Crystal record: In5GaAs6 (Cm)

In5GaAs6 was derived from InAs (F-43m) by replacing 16.7% of the In by Ga in an ordered pattern.

The DFT code relaxed the cell in PBE, with the DFT code's soft PAW datasets, plane waves to 420 eV, Gaussian smearing of 0.02 eV. A copy was also relaxed with the machine-learned potential PET-OMat-S.

Computing times, on virtual CPUs of a shared Intel Xeon (Granite Rapids) server
Method | k-points | One run
PBE | 4×4×4 | 96 s on 2 CPUs
r2SCAN | 4×4×4 | 95 s on 1 CPU
PET-OMat-S | n/a | under 1 s on 1 CPU
One run is the wall time to compute the 12-atom cell from scratch, at fixed geometry with those k-points, plus any analysis of its bands, orbitals and charges, which differs between methods.

Formation energy (eV/atom): PBE gives −0.252, PET-OMat-S gives −0.244
Volume per atom (Å³): PBE gives 28.56, PET-OMat-S gives 28.63
Bulk modulus (GPa): PBE gives 50, PET-OMat-S gives 50
Highest TO phonon at Γ (cm⁻¹): PBE gives 222, PET-OMat-S gives 221

It has no band gap in PBE.

The measured band gap is 0.54 eV at 12 K (Bergstrom, 2010; one of 2 reports; on samples of about this composition whose sites are disordered), while PBE gives 0.00 eV.

At 0 K, PBE finds no imaginary vibration at the zone centre.

data_In5GaAs6
_symmetry_space_group_name_H-M 'Cm'
_symmetry_Int_Tables_number 8
_cell_length_a 7.485
_cell_length_b 12.97
_cell_length_c 7.488
_cell_angle_alpha 90
_cell_angle_beta 109.45
_cell_angle_gamma 90
loop_
_atom_site_label
_atom_site_fract_x
_atom_site_fract_y
_atom_site_fract_z
As1 0.0045 0 0.019
As2 0.0008 0.332 0.998
As3 0.0056 0.1581 0.4956
As4 0.4831 0 0.4941
Ga1 0.1248 0 0.3761
In1 0.1247 0.3327 0.375
In2 0.1251 0.1632 0.8747
In3 0.6251 0 0.8742

In has 4 As at 2.65 to 2.70 Å; Ga has 4 As at 2.52 to 2.53 Å.